Relaxed structures: Ta2VC3

Films of Ta2VC3 with (001) faces were cut to different thicknesses. Each has the bulk's composition, and bare surfaces. Indices refer to the conventional cell of the ordered crystal (Immm). On the cubic axes of the simpler crystal in which V and Ta aren't told apart, (001) is of the type {110}. The in-plane lattice was held at the bulk's, and all atoms relaxed.

Ta2VC3 (Immm), relaxed in PBEsol (Quantum ESPRESSO):
{"group": "Immm", "cell": {"a": 3.079, "b": 4.362, "c": 9.211}, "sites": [["C", "2d", 0, 0.5, 0], ["C", "4j", 0, 0.5, 0.3384], ["Ta", "4i", 0, 0, 0.3346], ["V", "2a", 0, 0, 0]]}

The (001) surface of Ta2VC3 (Immm), 4.6 Å film, relaxed in PBEsol (Quantum ESPRESSO):
6
Lattice="4.3616 0 0 0 3.079 0 0 0 16.0517" pbc="T T F"
C 2.181 0 6.516
Ta 0 0 6.624
C 0 1.54 8.026
V 2.181 1.54 8.026
Ta 0 0 9.428
C 2.181 0 9.536

The (001) surface of Ta2VC3 (Immm), 9.2 Å film, relaxed in PBEsol (Quantum ESPRESSO):
12
Lattice="4.3616 0 0 0 3.079 0 0 0 20.6643" pbc="T T F"
C 2.181 0 6.517
Ta 0 0 6.635
V 2.181 1.54 7.922
C 0 1.54 8.005
Ta 0 0 9.545
C 2.181 0 9.519
C 0 1.54 11.145
Ta 2.181 1.54 11.119
V 0 0 12.743
C 2.181 0 12.659
Ta 2.181 1.54 14.03
C 0 1.54 14.147

The (001) surface of Ta2VC3 (Immm), 13.8 Å film, relaxed in PBEsol (Quantum ESPRESSO):
18
Lattice="4.3616 0 0 0 3.079 0 0 0 25.2769" pbc="T T F"
C 2.181 0 6.514
Ta 0 0 6.653
V 2.181 1.54 7.941
C 0 1.54 8.017
C 2.181 0 9.521
Ta 0 0 9.569
C 0 1.54 11.15
Ta 2.181 1.54 11.117
V 0 0 12.638
C 2.181 0 12.638
C 0 1.54 14.127
Ta 2.181 1.54 14.16
Ta 0 0 15.708
C 2.181 0 15.756
C 0 1.54 17.26
V 2.181 1.54 17.336
Ta 0 0 18.624
C 2.181 0 18.763

The (001) surface of Ta2VC3 (Immm), 18.5 Å film, relaxed in PBEsol (Quantum ESPRESSO):
24
Lattice="4.3616 0 0 0 3.079 0 0 0 29.8896" pbc="T T F"
C 2.181 0 6.513
Ta 0 0 6.652
C 0 1.54 8.018
V 2.181 1.54 7.955
C 2.181 0 9.527
Ta 0 0 9.568
Ta 2.181 1.54 11.118
C 0 1.54 11.153
C 2.181 0 12.641
V 0 0 12.659
C 0 1.54 14.126
Ta 2.181 1.54 14.172
Ta 0 0 15.718
C 2.181 0 15.763
C 0 1.54 17.248
V 2.181 1.54 17.23
C 2.181 0 18.737
Ta 0 0 18.772
Ta 2.181 1.54 20.321
C 0 1.54 20.363
V 0 0 21.934
C 2.181 0 21.871
Ta 2.181 1.54 23.238
C 0 1.54 23.377
